Relaxed structures: Li2Ga

Biaxial strain was applied to Li2Ga in the (010) plane. Positive strain is tensile. The atoms and the rest of the lattice relaxed, so that the only stress is the imposed one.

Li2Ga (Cmcm), relaxed in LDA (VASP):
{"group": "Cmcm", "cell": {"a": 4.4, "b": 9.179, "c": 4.236}, "sites": [["Ga", "4c", 0, 0.0777, 0.75], ["Li", "4c", 0, 0.2405, 0.25], ["Li", "4c", 0, 0.4123, 0.75]]}

Li2Ga (Cmcm), +0.5% biaxial strain in the (010) plane, relaxed in r2SCAN (VASP) (doubtful):
{"group": "Cmcm", "cell": {"a": 4.528, "b": 9.301, "c": 4.331}, "sites": [["Ga", "4c", 0, 0.0765, 0.75], ["Li", "4c", 0, 0.2394, 0.25], ["Li", "4c", 0, 0.4097, 0.75]]}

Li2Ga (Cmcm), +0.5% biaxial strain in the (010) plane, relaxed in PBEsol (GPAW):
{"group": "Cmcm", "cell": {"a": 4.523, "b": 9.392, "c": 4.349}, "sites": [["Ga", "4c", 0, 0.0779, 0.75], ["Li", "4c", 0, 0.2411, 0.25], ["Li", "4c", 0, 0.4128, 0.75]]}

Li2Ga (Cmcm), +1% biaxial strain in the (010) plane, relaxed in r2SCAN (VASP) (doubtful):
{"group": "Cmcm", "cell": {"a": 4.551, "b": 9.277, "c": 4.352}, "sites": [["Ga", "4c", 0, 0.0764, 0.75], ["Li", "4c", 0, 0.2389, 0.25], ["Li", "4c", 0, 0.4099, 0.75]]}

Li2Ga (Cmcm), +1% biaxial strain in the (010) plane, relaxed in PBEsol (GPAW):
{"group": "Cmcm", "cell": {"a": 4.545, "b": 9.349, "c": 4.37}, "sites": [["Ga", "4c", 0, 0.0779, 0.75], ["Li", "4c", 0, 0.2409, 0.25], ["Li", "4c", 0, 0.4126, 0.75]]}

Li2Ga (Cmcm), +1.5% biaxial strain in the (010) plane, relaxed in r2SCAN (VASP) (doubtful):
{"group": "Cmcm", "cell": {"a": 4.573, "b": 9.255, "c": 4.374}, "sites": [["Ga", "4c", 0, 0.0765, 0.75], ["Li", "4c", 0, 0.2391, 0.25], ["Li", "4c", 0, 0.4095, 0.75]]}

Li2Ga (Cmcm), +1.5% biaxial strain in the (010) plane, relaxed in PBEsol (GPAW):
{"group": "Cmcm", "cell": {"a": 4.568, "b": 9.31, "c": 4.392}, "sites": [["Ga", "4c", 0, 0.0779, 0.75], ["Li", "4c", 0, 0.2409, 0.25], ["Li", "4c", 0, 0.4124, 0.75]]}

Li2Ga (Cmcm), +1.5% biaxial strain in the (010) plane, relaxed in LDA (VASP):
{"group": "Cmcm", "cell": {"a": 4.468, "b": 9.06, "c": 4.301}, "sites": [["Ga", "4c", 0, 0.0777, 0.75], ["Li", "4c", 0, 0.2401, 0.25], ["Li", "4c", 0, 0.4115, 0.75]]}

Li2Ga (Cmcm), +1.5% biaxial strain in the (010) plane, other dimensions held, relaxed in r2SCAN (VASP) (doubtful):
{"group": "Cmcm", "cell": {"a": 4.573, "b": 9.332, "c": 4.374}, "sites": [["Ga", "4c", 0, 0.0762, 0.75], ["Li", "4c", 0, 0.239, 0.25], ["Li", "4c", 0, 0.4104, 0.75]]}

Li2Ga (Cmcm), +1.5% biaxial strain in the (010) plane, other dimensions held, relaxed in PBEsol (GPAW):
{"group": "Cmcm", "cell": {"a": 4.568, "b": 9.437, "c": 4.392}, "sites": [["Ga", "4c", 0, 0.0774, 0.75], ["Li", "4c", 0, 0.2406, 0.25], ["Li", "4c", 0, 0.4131, 0.75]]}
